Crystal record: InGa6P7 (I-4m2)

InGa6P7 was derived from InGa6As7 (I-4m2; itself made from GaAs by substitution) by replacing As by P.

How was it computed?
Structure relaxed by r2SCAN in our DFT code. Also run on that structure: G0W0@r2SCAN (VASP).

Computing times, on virtual CPUs of a shared AMD EPYC server
Method | k-points | One run
r2SCAN (our DFT code) | 6×6×6 | 1.9 min on 1 CPU
HSE06 (our DFT code) | 3×3×3 | 69 s on 2 CPUs
HISS (our DFT code) | 3×3×3 | 68 s on 2 CPUs
G0W0@r2SCAN (VASP) | 2×2×2 | not given
evGW@r2SCAN (VASP) | 2×2×2 | not given
One run is the wall time to compute the 14-atom cell from scratch, at fixed geometry with those k-points, plus any analysis of its bands, orbitals and charges, which differs between methods.

The G0W0@r2SCAN gap is rough, as its basis and k-mesh aren't fully converged. The formation energy's elemental references include orthorhombic P. For the thermal conductivity, force constants were fitted to randomly displaced supercells, with k-meshes of their own, for the phonons' Boltzmann equation with three-phonon, four-phonon and isotope scattering. The crystal is perfect, ordered and at its 0 K volume, and conduction and scattering by electrons are left out. With r2SCAN or PBEsol, half of about 90 measured crystals came within a fifth and nine in ten within a factor of 2, not counting the softest and most anharmonic, for which no value is given. A random alloy can conduct several times less than an ordered one, and tens of times less if its masses differ widely. A learned potential lacks long-range dipole forces, and is typically 10 to 25% from DFT.

What does the calculation predict?
Band gap (eV): r2SCAN gives 1.74, G0W0@r2SCAN gives 1.92
Formation energy (eV/atom): r2SCAN gives −0.490
Volume per atom (Å³): r2SCAN gives 20.99
Mean lattice thermal conductivity at 300 K (W/(m K)): r2SCAN gives 48.9

In r2SCAN the gap is direct; the valence edge is mainly P p. evGW@r2SCAN tends to overestimate gaps. The self-consistent evGW@r2SCAN in the program VASP gives a band gap of 1.97 eV. The tight-binding model GFN1-xTB disagrees on the volume per atom, giving 22.83 Å³. The hybrid HISS in our DFT code disagrees on the band gap, giving 2.48 eV.

What is known of its stability?
At 0 K, r2SCAN finds no imaginary vibration at the zone centre.

Where are the atoms?
data_InGa6P7
_symmetry_space_group_name_H-M 'I-4m2'
_symmetry_Int_Tables_number 119
_cell_length_a 3.896
_cell_length_b 3.896
_cell_length_c 38.705
_cell_angle_alpha 90
_cell_angle_beta 90
_cell_angle_gamma 90
loop_
_atom_site_label
_atom_site_fract_x
_atom_site_fract_y
_atom_site_fract_z
Ga1 0 0 0.0756
Ga2 0 0 0.3546
Ga3 0 0 0.2151
P1 0 0.5 0.1803
P2 0.5 0 0.25
P3 0.5 0 0.1105
P4 0 0.5 0.0411
In1 0 0 0.5